Relaxed structures: Nb2AuC

Biaxial strain was applied to Nb2AuC in the (10-10) plane. Positive strain is tensile. Indices refer to the conventional cell of the ordered crystal (R-3m). The atoms and the rest of the lattice relaxed, so that the only stress is the imposed one.

Nb2AuC (R-3m), relaxed in r2SCAN-L (VASP):
{"group": "R-3m", "cell": {"a": 3.172, "c": 20.889}, "sites": [["Au", "3a", 0, 0, 0], ["C", "3b", 0, 0, 0.5], ["Nb", "6c", 0, 0, 0.2232]]}

Nb2AuC (R-3m), relaxed in r2SCAN+D3(BJ)-ATM+SOC (our DFT code):
{"group": "R-3m", "cell": {"a": 3.152, "c": 20.71}, "sites": [["Au", "3a", 0, 0, 0], ["C", "3b", 0, 0, 0.5], ["Nb", "6c", 0, 0, 0.2238]]}

Nb2AuC (R-3m), relaxed in LDA (SIESTA):
{"group": "R-3m", "cell": {"a": 3.116, "c": 20.576}, "sites": [["Au", "3a", 0, 0, 0], ["C", "3b", 0, 0, 0.5], ["Nb", "6c", 0, 0, 0.224]]}

Nb2AuC (R-3m), +0.5% biaxial strain in the (10-10) plane, relaxed in r2SCAN (our DFT code):
{"group": "C2/m", "cell": {"a": 5.458, "b": 3.181, "c": 7.206, "beta": 104.87}, "sites": [["Au", "2a", 0, 0, 0], ["C", "2d", 0, 0.5, 0.5], ["Nb", "4i", 0.2239, 0, 0.6699]]}

Nb2AuC (R-3m), +0.5% biaxial strain in the (10-10) plane, relaxed in PBEsol (our DFT code):
{"group": "C2/m", "cell": {"a": 5.405, "b": 3.15, "c": 7.168, "beta": 104.79}, "sites": [["Au", "2a", 0, 0, 0], ["C", "2d", 0, 0.5, 0.5], ["Nb", "4i", 0.2239, 0, 0.6705]]}

Nb2AuC (R-3m), +0.5% biaxial strain in the (10-10) plane, relaxed in HSE06 (our DFT code):
{"group": "C2/m", "cell": {"a": 5.421, "b": 3.157, "c": 7.225, "beta": 104.72}, "sites": [["Au", "2a", 0, 0, 0], ["C", "2d", 0, 0.5, 0.5], ["Nb", "4i", 0.2233, 0, 0.6683]]}

Nb2AuC (R-3m), +0.5% biaxial strain in the (10-10) plane, relaxed in LDA (SIESTA):
{"group": "C2/m", "cell": {"a": 5.373, "b": 3.132, "c": 7.13, "beta": 104.82}, "sites": [["Au", "2a", 0, 0, 0], ["C", "2d", 0, 0.5, 0.5], ["Nb", "4i", 0.2244, 0, 0.6715]]}

Nb2AuC (R-3m), +1% biaxial strain in the (10-10) plane, relaxed in r2SCAN (our DFT code):
{"group": "C2/m", "cell": {"a": 5.436, "b": 3.197, "c": 7.244, "beta": 104.93}, "sites": [["Au", "2a", 0, 0, 0], ["C", "2d", 0, 0.5, 0.5], ["Nb", "4i", 0.2241, 0, 0.6696]]}

Nb2AuC (R-3m), +1% biaxial strain in the (10-10) plane, relaxed in PBEsol (our DFT code):
{"group": "C2/m", "cell": {"a": 5.383, "b": 3.166, "c": 7.206, "beta": 104.86}, "sites": [["Au", "2a", 0, 0, 0], ["C", "2d", 0, 0.5, 0.5], ["Nb", "4i", 0.2241, 0, 0.6701]]}

Nb2AuC (R-3m), +1% biaxial strain in the (10-10) plane, relaxed in HSE06 (our DFT code):
{"group": "C2/m", "cell": {"a": 5.404, "b": 3.172, "c": 7.263, "beta": 104.77}, "sites": [["Au", "2a", 0, 0, 0], ["C", "2d", 0, 0.5, 0.5], ["Nb", "4i", 0.2235, 0, 0.6678]]}

Nb2AuC (R-3m), +1% biaxial strain in the (10-10) plane, relaxed in LDA (SIESTA):
{"group": "C2/m", "cell": {"a": 5.35, "b": 3.147, "c": 7.168, "beta": 104.9}, "sites": [["Au", "2a", 0, 0, 0], ["C", "2d", 0, 0.5, 0.5], ["Nb", "4i", 0.2246, 0, 0.6712]]}

Nb2AuC (R-3m), +1.5% biaxial strain in the (10-10) plane, relaxed in r2SCAN (our DFT code):
{"group": "C2/m", "cell": {"a": 5.415, "b": 3.212, "c": 7.28, "beta": 104.96}, "sites": [["Au", "2a", 0, 0, 0], ["C", "2d", 0, 0.5, 0.5], ["Nb", "4i", 0.2242, 0, 0.6692]]}

Nb2AuC (R-3m), +1.5% biaxial strain in the (10-10) plane, relaxed in PBEsol (our DFT code):
{"group": "C2/m", "cell": {"a": 5.362, "b": 3.181, "c": 7.244, "beta": 104.92}, "sites": [["Au", "2a", 0, 0, 0], ["C", "2d", 0, 0.5, 0.5], ["Nb", "4i", 0.2243, 0, 0.6698]]}

Nb2AuC (R-3m), +1.5% biaxial strain in the (10-10) plane, relaxed in r2SCAN-L (VASP):
{"group": "C2/m", "cell": {"a": 5.428, "b": 3.22, "c": 7.312, "beta": 104.87}, "sites": [["Au", "2a", 0, 0, 0], ["C", "2d", 0, 0.5, 0.5], ["Nb", "4i", 0.2237, 0, 0.6686]]}

Nb2AuC (R-3m), +1.5% biaxial strain in the (10-10) plane, relaxed in r2SCAN+D3(BJ)-ATM+SOC (our DFT code):
{"group": "C2/m", "cell": {"a": 5.391, "b": 3.2, "c": 7.254, "beta": 105.02}, "sites": [["Au", "2a", 0, 0, 0], ["C", "2d", 0, 0.5, 0.5], ["Nb", "4i", 0.2248, 0, 0.6704]]}

Nb2AuC (R-3m), +1.5% biaxial strain in the (10-10) plane, relaxed in HSE06 (our DFT code):
{"group": "C2/m", "cell": {"a": 5.387, "b": 3.188, "c": 7.299, "beta": 104.77}, "sites": [["Au", "2a", 0, 0, 0], ["C", "2d", 0, 0.5, 0.5], ["Nb", "4i", 0.2235, 0, 0.6673]]}

Nb2AuC (R-3m), +1.5% biaxial strain in the (10-10) plane, relaxed in LDA (SIESTA):
{"group": "C2/m", "cell": {"a": 5.328, "b": 3.163, "c": 7.205, "beta": 104.97}, "sites": [["Au", "2a", 0, 0, 0], ["C", "2d", 0, 0.5, 0.5], ["Nb", "4i", 0.2247, 0, 0.6708]]}

Nb2AuC (R-3m), +1.5% biaxial strain in the (10-10) plane, other dimensions held, relaxed in r2SCAN (our DFT code):
{"group": "C2/m", "cell": {"a": 5.482, "b": 3.212, "c": 7.268, "beta": 104.56}, "sites": [["Au", "2a", 0, 0, 0], ["C", "2d", 0, 0.5, 0.5], ["Nb", "4i", 0.2225, 0, 0.6684]]}

Nb2AuC (R-3m), +1.5% biaxial strain in the (10-10) plane, other dimensions held, relaxed in PBEsol (our DFT code):
{"group": "C2/m", "cell": {"a": 5.429, "b": 3.181, "c": 7.23, "beta": 104.5}, "sites": [["Au", "2a", 0, 0, 0], ["C", "2d", 0, 0.5, 0.5], ["Nb", "4i", 0.2226, 0, 0.6691]]}

Nb2AuC (R-3m), +1.5% biaxial strain in the (10-10) plane, other dimensions held, relaxed in HSE06 (our DFT code):
{"group": "C2/m", "cell": {"a": 5.44, "b": 3.188, "c": 7.287, "beta": 104.41}, "sites": [["Au", "2a", 0, 0, 0], ["C", "2d", 0, 0.5, 0.5], ["Nb", "4i", 0.222, 0, 0.6666]]}

Nb2AuC (R-3m), +1.5% biaxial strain in the (10-10) plane, other dimensions held, relaxed in LDA (SIESTA):
{"group": "C2/m", "cell": {"a": 5.397, "b": 3.163, "c": 7.19, "beta": 104.49}, "sites": [["Au", "2a", 0, 0, 0], ["C", "2d", 0, 0.5, 0.5], ["Nb", "4i", 0.2229, 0, 0.6701]]}
